Crystal record: NbV2Pt (Ama2)

This crystal was built from Nb3Pt (Pm-3n) by replacing 66.7% of the Nb by V in an ordered pattern.

PBEsol: plane-wave DFT (VASP), gave the structure
SevenNet-0: machine-learned potential, relaxed for itself
SCAN: meta-GGA DFT (VASP), at the PBEsol geometry

Computing times, on virtual CPUs of a shared server
Method | k-points | One run
PBEsol (VASP) | 7×7×7 | 2.8 min on 2 CPUs
SCAN (VASP) | 7×7×7 | 3.6 min on 4 CPUs
SevenNet-0 | n/a | under 1 s on 1 CPU
One run is the wall time to compute the 8-atom cell from scratch, at fixed geometry with those k-points, plus any analysis of its bands, orbitals and charges, which differs between methods.

The density of states is a broadened average over interpolated bands, and can be 20% or more from the value at the Fermi level itself. The orbitals' densities at the program's own Fermi level add up to more than the PBEsol density of states. Two such values in three are over 10% too low, and some by half.

The crystal is orthorhombic (Ama2). Its primitive cell in JSON:
{"lattice_angstrom": [[-4.8997, 0.0, 0.0092], [0.0, -4.8804, 0.0], [-0.0092, 0.0, 4.8997]], "species": ["V", "V", "V", "V", "Nb", "Nb", "Pt", "Pt"], "fractional": [[0.2496, 0.0, 0.4937], [0.0063, 0.5, 0.2504], [0.4964, 0.75, 0.0036], [0.4964, 0.25, 0.0036], [0.7469, 0.0, 0.4971], [0.0029, 0.5, 0.7531], [0.0057, 0.0, 0.0043], [0.4957, 0.5, 0.4943]]}

At 0 K, SevenNet-0 finds it unstable, with imaginary vibration at the zone centre (down to 126i cm⁻¹). Its PBEsol energy of mixing from Nb3Pt and V3Pt in the Pm-3n structure is +42 meV/atom.

Formation energy (eV/atom): PBEsol gives −0.402, SevenNet-0 gives −0.347
Volume per atom (Å³): PBEsol gives 14.65, SevenNet-0 gives 15.21
Density of states within 0.4 eV of E_F (states/eV per atom): PBEsol gives 1.17, SCAN gives 1.05

It has no band gap in PBEsol, and the states at the Fermi level are mainly V d.